Magnetic moments of Ca3IrNiO7 (I4mm)

The starting structure is that of Sr3RuMnO7 (I4mm), with Mn replaced by Ni, Ru replaced by Ir, and Sr replaced by Ca.

VASP relaxed the atoms and the lattice in PBE+U, with PBE PAW potentials (O, Ca_pv, Ni_pv, Ir), a 520 eV cutoff, Gaussian smearing of 0.05 eV, U = 6.2 eV on Ni d and 6×6×6 k-points along the computed cell's own vectors. r2SCAN was run once at that geometry, with no U, from the same starting spins. The spins are collinear and spin–orbit coupling is left out, so no moment has an orbital part. An atom's moment is the part within a sphere round it, so the atoms' moments needn't add up to the cell's. In a test, such moments on V to Ni lay typically 0.2 to 0.4 μB from measured ordered moments. In a test, a search of spin orders like the one below ended with antiparallel spins for three in four known antiferromagnets, and with parallel ones for seven in eight ferromagnets.

Computing times, on virtual CPUs of a shared Intel Xeon server
Method | k-points | Work | Runs | Total CPU time
PBE+U (VASP) | 6×6×6 | 1 cell of 12 atoms, relaxed | 18 | 11 h
r2SCAN (VASP) | 6×6×6 | 1 cell of 12 atoms, fixed geometry | 1 | 22 min
A total includes any relaxation, mostly from another method's geometry, and further runs for band edges, spin states, other properties or references, whose cells and meshes can differ.

A machine-learned potential finds that the relaxed structure, once disturbed, distorts and gains about 70 meV per atom or more. In a metal, r2SCAN tends to overstate moments. The PBE+U formation energy is against the pure elements, each relaxed by the same method but with no U on Ni. It includes the fitted corrections of Wang et al. (2021) that the Materials Project uses: −0.687 eV for each O and −2.541 eV for each Ni. In a test on known compounds, such values lay typically 0.05 eV per atom from measured enthalpies, and over 0.18 in one case of ten. It doesn't show whether the crystal is stable against other compounds.

The crystal is tetragonal (I4mm). Its 12-atom cell in POSCAR format:
Ca3IrNiO7
1.0
0 -3.7878 0
-3.7878 0 0
1.8939 -1.8939 -10.4435
O Ca Ni Ir
7 3 1 1
Direct
0.7971 0.2029 0.4058
0.2013 0.7987 0.5973
0.9016 0.5984 0.1967
0.4016 0.0984 0.1967
0.1079 0.3921 0.7841
0.6079 0.8921 0.7841
0.0072 0.9928 0.9856
0.6948 0.3052 0.6104
0.3146 0.6854 0.3709
0.4729 0.5271 0.0542
0.8918 0.1082 0.2164
0.1012 0.8988 0.7976

Spin moments in μB, in the same order of atoms:
PBE+U: 0.01 0.02 −0.11 −0.11 0.06 0.06 0.07 0.02 0.00 0.01 1.40 0.36
r2SCAN: 0.09 0.02 −0.03 −0.03 0.08 0.08 0.08 0.03 0.00 0.00 0.99 0.46

Net spin moment of the 12-atom cell: PBE+U gives 1.82 μB, r2SCAN gives 1.84 μB
Formation energy: PBE+U gives −2.162 eV/atom
Volume: PBE+U gives 12.49 Å³ per atom

In PBE+U the state given has parallel spins, and no gap or one of under 0.1 eV. Its spins started with sizes of 1 μB on Ni and 1 μB on Ir. The crystal was first relaxed from a start with parallel spins, and two other patterns of signs were then tried at that geometry. The first state is the one given. The nearest other had antiparallel spins that cancel, and lay within 1 meV per atom of Ir or Ni of it, above or below. So small a difference leaves the true order open. The relaxation kept the symmetry of the atoms and their starting spins. Any distortions of under 0.02 Å were then averaged out.